Trigonal NbSn3Se6Te2 from first principles

NbSn3Se6Te2 was built from NbMo3Se6Te2 (P3m1; itself made from MoSe2 by substitution) by replacing Mo by Zr, then replacing Zr by Sn.

r2SCAN+D3(BJ): meta-GGA DFT (VASP), gave the structure
HSE06+D3(BJ): hybrid DFT (VASP), at the r2SCAN+D3(BJ) geometry
rev-vdW-DF2: plane-wave DFT (VASP), relaxed for itself

Computing times, on virtual CPUs of a shared AMD EPYC server
Method | k-points | One run
r2SCAN+D3(BJ) (VASP) | 10×10×1 | not given
r2SCAN+D3(BJ) (GPAW) | 10×10×1 | 5.5 min on 8 CPUs
rev-vdW-DF2 (VASP) | 10×10×1 | not given
HSE06+D3(BJ) (VASP) | 10×10×1 | not given
PBEsol+DMFT (w2dynamics) | 10×10×2 | not given
One run is the wall time to compute the 12-atom cell from scratch, at fixed geometry with those k-points, plus any analysis of its bands, orbitals and charges, which differs between methods. HSE06+D3(BJ) (VASP) takes its exact exchange from every second k-point along each axis. DMFT's k-points and times are for primitive cells, which can have fewer atoms, and one run covers its bands and all the iterations of its loop.

A machine-learned potential finds that this structure, once disturbed, distorts and gains at least 63 meV per atom. HSE06+D3(BJ) tends to make a metal's bands too wide and its moments too large, so a GGA is often nearer to measurement. The density of states is a broadened average over interpolated bands, and can be 20% or more from the value at the Fermi level itself.

Trigonal, P3m1 (No. 156), with a = 3.700 Å, c = 26.032 Å
Se 1b (1/3, 2/3, 0.4433), 1b (1/3, 2/3, 0.3007), 1c (2/3, 1/3, 0.0636), 1c (2/3, 1/3, 0.6802), 1b (1/3, 2/3, 0.7968), 1c (2/3, 1/3, 0.5583)
Nb 1b (1/3, 2/3, 0.6194)
Sn 1c (2/3, 1/3, 0.3805), 1b (1/3, 2/3, 0.1266), 1c (2/3, 1/3, 0.8604)
Te 1c (2/3, 1/3, 0.2218), 1b (1/3, 2/3, 0.9485)

Property | Method and value
Formation energy (eV/atom) | r2SCAN+D3(BJ) gives −0.262, rev-vdW-DF2 gives −0.248
Volume per atom (Å³) | r2SCAN+D3(BJ) gives 25.72, rev-vdW-DF2 gives 25.80
Density of states within 0.4 eV of E_F (states/eV per atom) | r2SCAN+D3(BJ) gives 0.57, HSE06+D3(BJ) gives 0.45, rev-vdW-DF2 gives 0.62

It has no band gap in r2SCAN+D3(BJ), and the states at the Fermi level are mainly Nb d, Se p and Te p. It has none in HSE06+D3(BJ) either. Dynamical mean-field theory (PBEsol+DMFT in w2dynamics; U = 3 eV and J = 0.48 eV on Nb d; a static U of 3 eV on Se p and 2 eV on Te p) describes the paramagnet at 600 K. Such results depend on U and J, and some true Mott insulators stay metals. The paramagnet is a Fermi liquid. It has a mass enhancement of 1.1 and no large unscreened d moment.